Crystal record: Ti4S4TeSe3 (P3m1)

This crystal was derived from HfSSe (P3m1) by replacing Hf by Ti, then replacing 25% of the Se by Te in an ordered pattern.

The geometry is from PBE+D3(BJ) (420 eV cutoff) under symmetry constraints.

Computing times, on virtual CPUs of a shared Intel Xeon (Granite Rapids) server
Method | k-points | One run
PBE+D3(BJ) | 6×6×6 | 2.1 min on 1 CPU
One run is the wall time to compute the 12-atom cell from scratch, at fixed geometry with those k-points, plus any analysis of its bands, orbitals and charges, which differs between methods.

The density of states is a broadened average over interpolated bands, and can be 20% or more from the value at the Fermi level itself. The formation energy's elemental references include the S8 molecule.

data_Ti4S4TeSe3
_symmetry_space_group_name_H-M 'P3m1'
_symmetry_Int_Tables_number 156
_cell_length_a 6.863
_cell_length_b 6.863
_cell_length_c 5.895
_cell_angle_alpha 90
_cell_angle_beta 90
_cell_angle_gamma 120
loop_
_atom_site_label
_atom_site_fract_x
_atom_site_fract_y
_atom_site_fract_z
S1 0.1662 0.3323 0.7541
S2 0.6667 0.3333 0.7454
Te1 0 0 0.2988
Se1 0.0012 0.5006 0.2582
Ti1 0.34 0.17 0.9787
Ti2 0.3333 0.6667 0.9827

Property | PBE+D3(BJ)
Formation energy (eV/atom) | −1.234
Volume per atom (Å³) | 20.04
Density of states within 0.4 eV of E_F (states/eV per atom) | 0.33

It has no band gap in PBE+D3(BJ), and the states at the Fermi level are mainly Ti d.